Relaxed structures: HfTiPd2Cu2Al2

In HfTiPd2Cu2Al2, every Hf atom was replaced by Zr, Nb or Ta. Each began in the structure of HfTiPd2Cu2Al2, and the atoms and the lattice relaxed within its symmetry.

HfTiPd2Cu2Al2 (P-4m2), relaxed in SCAN (VASP):
{"group": "P-4m2", "cell": {"a": 4.342, "c": 6.195}, "sites": [["Al", "1b", 0.5, 0.5, 0], ["Al", "1d", 0, 0, 0.5], ["Cu", "2g", 0, 0.5, 0.7354], ["Hf", "1a", 0, 0, 0], ["Pd", "2g", 0, 0.5, 0.2579], ["Ti", "1c", 0.5, 0.5, 0.5]]}

HfTiPd2Cu2Al2 (P-4m2), relaxed in MS-PBEl (VASP):
{"group": "P-4m2", "cell": {"a": 4.364, "c": 6.246}, "sites": [["Al", "1b", 0.5, 0.5, 0], ["Al", "1d", 0, 0, 0.5], ["Cu", "2g", 0, 0.5, 0.7389], ["Hf", "1a", 0, 0, 0], ["Pd", "2g", 0, 0.5, 0.2588], ["Ti", "1c", 0.5, 0.5, 0.5]]}

ZrTiPd2Cu2Al2 (P-4m2), relaxed in SCAN (VASP):
{"group": "P-4m2", "cell": {"a": 4.355, "c": 6.252}, "sites": [["Al", "1b", 0.5, 0.5, 0], ["Al", "1d", 0, 0, 0.5], ["Cu", "2g", 0, 0.5, 0.7324], ["Pd", "2g", 0, 0.5, 0.2647], ["Ti", "1c", 0.5, 0.5, 0.5], ["Zr", "1a", 0, 0, 0]]}

ZrTiPd2Cu2Al2 (P-4m2), relaxed in MS-PBEl (VASP):
{"group": "P-4m2", "cell": {"a": 4.374, "c": 6.295}, "sites": [["Al", "1b", 0.5, 0.5, 0], ["Al", "1d", 0, 0, 0.5], ["Cu", "2g", 0, 0.5, 0.7297], ["Pd", "2g", 0, 0.5, 0.2636], ["Ti", "1c", 0.5, 0.5, 0.5], ["Zr", "1a", 0, 0, 0]]}

NbTiPd2Cu2Al2 (P-4m2), relaxed in PBEsol (our DFT code) (doubtful: two programs disagree under PBEsol):
{"group": "P-4m2", "cell": {"a": 4.275, "c": 6.278}, "sites": [["Al", "1b", 0.5, 0.5, 0], ["Al", "1d", 0, 0, 0.5], ["Cu", "2g", 0, 0.5, 0.7418], ["Nb", "1a", 0, 0, 0], ["Pd", "2g", 0, 0.5, 0.2584], ["Ti", "1c", 0.5, 0.5, 0.5]]}

NbTiPd2Cu2Al2 (P-4m2), relaxed in SCAN (VASP):
{"group": "P-4m2", "cell": {"a": 4.307, "c": 6.183}, "sites": [["Al", "1b", 0.5, 0.5, 0], ["Al", "1d", 0, 0, 0.5], ["Cu", "2g", 0, 0.5, 0.7413], ["Nb", "1a", 0, 0, 0], ["Pd", "2g", 0, 0.5, 0.2561], ["Ti", "1c", 0.5, 0.5, 0.5]]}

NbTiPd2Cu2Al2 (P-4m2), relaxed in MS-PBEl (VASP):
{"group": "P-4m2", "cell": {"a": 4.312, "c": 6.262}, "sites": [["Al", "1b", 0.5, 0.5, 0], ["Al", "1d", 0, 0, 0.5], ["Cu", "2g", 0, 0.5, 0.748], ["Nb", "1a", 0, 0, 0], ["Pd", "2g", 0, 0.5, 0.2566], ["Ti", "1c", 0.5, 0.5, 0.5]]}

TaTiPd2Cu2Al2 (P-4m2), relaxed in PBEsol (our DFT code):
{"group": "P-4m2", "cell": {"a": 4.325, "c": 6.129}, "sites": [["Al", "1b", 0.5, 0.5, 0], ["Al", "1d", 0, 0, 0.5], ["Cu", "2g", 0, 0.5, 0.7453], ["Pd", "2g", 0, 0.5, 0.2519], ["Ta", "1a", 0, 0, 0], ["Ti", "1c", 0.5, 0.5, 0.5]]}

TaTiPd2Cu2Al2 (P-4m2), relaxed in SCAN (VASP):
{"group": "P-4m2", "cell": {"a": 4.321, "c": 6.118}, "sites": [["Al", "1b", 0.5, 0.5, 0], ["Al", "1d", 0, 0, 0.5], ["Cu", "2g", 0, 0.5, 0.745], ["Pd", "2g", 0, 0.5, 0.2491], ["Ta", "1a", 0, 0, 0], ["Ti", "1c", 0.5, 0.5, 0.5]]}

TaTiPd2Cu2Al2 (P-4m2), relaxed in MS-PBEl (VASP):
{"group": "P-4m2", "cell": {"a": 4.34, "c": 6.165}, "sites": [["Al", "1b", 0.5, 0.5, 0], ["Al", "1d", 0, 0, 0.5], ["Cu", "2g", 0, 0.5, 0.7477], ["Pd", "2g", 0, 0.5, 0.2503], ["Ta", "1a", 0, 0, 0], ["Ti", "1c", 0.5, 0.5, 0.5]]}
